AlIn2Ga2Sb5 (P1)

AlIn2Ga2Sb5 was modelled from In3Ga2Sb5 (C2; itself made from InSb by substitution) by replacing 33.3% of the In by Al in an ordered pattern.

We optimised the atoms and lattice with plane-wave PBEsol in VASP. We then ran the hybrid HSE06 (VASP) on the result. For comparison we relaxed it with the machine-learned potential SevenNet-l3i5.

Computing times, on virtual CPUs of a shared server
Method | k-points | One run
PBEsol (VASP) | 5×5×4 | 5.1 min on 2 CPUs
HSE06 (VASP) | 3×3×2 | 7.1 min on 8 CPUs
SevenNet-l3i5 | n/a | under 1 s on 1 CPU
One run is the wall time to compute the 10-atom cell from scratch, at fixed geometry with those k-points, plus any analysis of its bands, orbitals and charges, which differs between methods.

{"space_group": "P1 (No. 1)", "abc_angstrom": [6.286, 7.679, 7.703], "angles": [80.53, 65.93, 65.85], "sites": [["Ga", "1a", 0.7964, 0.7999, 0.4069], ["Ga", "1a", 0.9996, 0.1995, 0.5991], ["Al", "1a", 0.2031, 0.6006, 0.7933], ["In", "1a", 0.4036, 0.9964, 0.9971], ["In", "1a", 0.5961, 0.4035, 0.2039], ["Sb", "1a", 0.345, 0.8988, 0.6868], ["Sb", "1a", 0.9468, 0.0905, 0.3151], ["Sb", "1a", 0.5554, 0.308, 0.8846], ["Sb", "1a", 0.1273, 0.5025, 0.5116], ["Sb", "1a", 0.7767, 0.7002, 0.1016]]}

Band gap (eV): PBEsol gives 0.13, HSE06 gives 0.95
Formation energy (eV/atom): PBEsol gives −0.095, SevenNet-l3i5 gives −0.136
Volume per atom (Å³): PBEsol gives 30.98, SevenNet-l3i5 gives 32.40
Bulk modulus (GPa): SevenNet-l3i5 gives 35

The PBEsol gap is so narrow that the bands may be crossed or inverted.

At 0 K, SevenNet-l3i5 finds no imaginary vibration in a supercell of 40 atoms.